Relaxed structures: CsRb2Cl3

In CsRb2Cl3, every Cl atom was replaced by Br or I. Each began in the structure of CsRb2Cl3, and the atoms and the lattice relaxed within its symmetry.

CsRb2Cl3 (P-3m1), relaxed in HSE06 (VASP):
{"group": "P-3m1", "cell": {"a": 4.795, "c": 11.746}, "sites": [["Cl", "1b", 0, 0, 0.5], ["Cl", "2d", "1/3", "2/3", 0.8205], ["Cs", "1a", 0, 0, 0], ["Rb", "2d", "1/3", "2/3", 0.3397]]}

CsRb2Cl3 (P-3m1), relaxed in PBEsol (VASP):
{"group": "P-3m1", "cell": {"a": 4.705, "c": 11.564}, "sites": [["Cl", "1b", 0, 0, 0.5], ["Cl", "2d", "1/3", "2/3", 0.8204], ["Cs", "1a", 0, 0, 0], ["Rb", "2d", "1/3", "2/3", 0.3397]]}

CsRb2Cl3 (P-3m1), relaxed in r2SCAN (VASP):
{"group": "P-3m1", "cell": {"a": 4.756, "c": 11.719}, "sites": [["Cl", "1b", 0, 0, 0.5], ["Cl", "2d", "1/3", "2/3", 0.8188], ["Cs", "1a", 0, 0, 0], ["Rb", "2d", "1/3", "2/3", 0.3405]]}

CsRb2Cl3 (P-3m1), relaxed in N12 (VASP):
{"group": "P-3m1", "cell": {"a": 4.768, "c": 11.674}, "sites": [["Cl", "1b", 0, 0, 0.5], ["Cl", "2d", "1/3", "2/3", 0.8204], ["Cs", "1a", 0, 0, 0], ["Rb", "2d", "1/3", "2/3", 0.3398]]}

CsRb2Cl3 (P-3m1), relaxed in LDA (SIESTA):
{"group": "P-3m1", "cell": {"a": 4.59, "c": 11.264}, "sites": [["Cl", "1b", 0, 0, 0.5], ["Cl", "2d", "1/3", "2/3", 0.8195], ["Cs", "1a", 0, 0, 0], ["Rb", "2d", "1/3", "2/3", 0.3401]]}

CsRb2Br3 (P-3m1), relaxed in PBEsol (VASP):
{"group": "P-3m1", "cell": {"a": 4.92, "c": 12.087}, "sites": [["Br", "1b", 0, 0, 0.5], ["Br", "2d", "1/3", "2/3", 0.8209], ["Cs", "1a", 0, 0, 0], ["Rb", "2d", "1/3", "2/3", 0.3395]]}

CsRb2Br3 (P-3m1), relaxed in r2SCAN (VASP):
{"group": "P-3m1", "cell": {"a": 4.98, "c": 12.261}, "sites": [["Br", "1b", 0, 0, 0.5], ["Br", "2d", "1/3", "2/3", 0.8194], ["Cs", "1a", 0, 0, 0], ["Rb", "2d", "1/3", "2/3", 0.3402]]}

CsRb2Br3 (P-3m1), relaxed in N12 (VASP):
{"group": "P-3m1", "cell": {"a": 4.992, "c": 12.294}, "sites": [["Br", "1b", 0, 0, 0.5], ["Br", "2d", "1/3", "2/3", 0.821], ["Cs", "1a", 0, 0, 0], ["Rb", "2d", "1/3", "2/3", 0.3393]]}

CsRb2Br3 (P-3m1), relaxed in LDA (SIESTA):
{"group": "P-3m1", "cell": {"a": 4.794, "c": 11.75}, "sites": [["Br", "1b", 0, 0, 0.5], ["Br", "2d", "1/3", "2/3", 0.8197], ["Cs", "1a", 0, 0, 0], ["Rb", "2d", "1/3", "2/3", 0.34]]}

CsRb2I3 (P-3m1), relaxed in HSE06 (VASP):
{"group": "P-3m1", "cell": {"a": 5.352, "c": 13.118}, "sites": [["Cs", "1a", 0, 0, 0], ["I", "1b", 0, 0, 0.5], ["I", "2d", "1/3", "2/3", 0.8217], ["Rb", "2d", "1/3", "2/3", 0.3391]]}

CsRb2I3 (P-3m1), relaxed in PBEsol (VASP):
{"group": "P-3m1", "cell": {"a": 5.239, "c": 12.859}, "sites": [["Cs", "1a", 0, 0, 0], ["I", "1b", 0, 0, 0.5], ["I", "2d", "1/3", "2/3", 0.8215], ["Rb", "2d", "1/3", "2/3", 0.3392]]}

CsRb2I3 (P-3m1), relaxed in r2SCAN (VASP):
{"group": "P-3m1", "cell": {"a": 5.319, "c": 13.08}, "sites": [["Cs", "1a", 0, 0, 0], ["I", "1b", 0, 0, 0.5], ["I", "2d", "1/3", "2/3", 0.8203], ["Rb", "2d", "1/3", "2/3", 0.3398]]}

CsRb2I3 (P-3m1), relaxed in N12 (VASP):
{"group": "P-3m1", "cell": {"a": 5.339, "c": 13.104}, "sites": [["Cs", "1a", 0, 0, 0], ["I", "1b", 0, 0, 0.5], ["I", "2d", "1/3", "2/3", 0.8216], ["Rb", "2d", "1/3", "2/3", 0.3391]]}

CsRb2I3 (P-3m1), relaxed in LDA (SIESTA):
{"group": "P-3m1", "cell": {"a": 5.099, "c": 12.487}, "sites": [["Cs", "1a", 0, 0, 0], ["I", "1b", 0, 0, 0.5], ["I", "2d", "1/3", "2/3", 0.8201], ["Rb", "2d", "1/3", "2/3", 0.3397]]}

CsRb2Br3 (P-3m1), held on the lattice of CsRb2Cl3, relaxed in HSE06 (VASP):
{"group": "P-3m1", "cell": {"a": 4.795, "c": 11.746}, "sites": [["Br", "1b", 0, 0, 0.5], ["Br", "2d", "1/3", "2/3", 0.8191], ["Cs", "1a", 0, 0, 0], ["Rb", "2d", "1/3", "2/3", 0.3404]]}

CsRb2Br3 (P-3m1), held on the lattice of CsRb2Cl3, relaxed in PBEsol (VASP):
{"group": "P-3m1", "cell": {"a": 4.705, "c": 11.564}, "sites": [["Br", "1b", 0, 0, 0.5], ["Br", "2d", "1/3", "2/3", 0.8189], ["Cs", "1a", 0, 0, 0], ["Rb", "2d", "1/3", "2/3", 0.3405]]}

CsRb2Br3 (P-3m1), held on the lattice of CsRb2Cl3, relaxed in r2SCAN (VASP):
{"group": "P-3m1", "cell": {"a": 4.756, "c": 11.718}, "sites": [["Br", "1b", 0, 0, 0.5], ["Br", "2d", "1/3", "2/3", 0.8175], ["Cs", "1a", 0, 0, 0], ["Rb", "2d", "1/3", "2/3", 0.3411]]}

CsRb2Br3 (P-3m1), held on the lattice of CsRb2Cl3, relaxed in N12 (VASP):
{"group": "P-3m1", "cell": {"a": 4.768, "c": 11.675}, "sites": [["Br", "1b", 0, 0, 0.5], ["Br", "2d", "1/3", "2/3", 0.8182], ["Cs", "1a", 0, 0, 0], ["Rb", "2d", "1/3", "2/3", 0.3408]]}

CsRb2Br3 (P-3m1), held on the lattice of CsRb2Cl3, relaxed in LDA (SIESTA):
{"group": "P-3m1", "cell": {"a": 4.59, "c": 11.264}, "sites": [["Br", "1b", 0, 0, 0.5], ["Br", "2d", "1/3", "2/3", 0.8177], ["Cs", "1a", 0, 0, 0], ["Rb", "2d", "1/3", "2/3", 0.341]]}
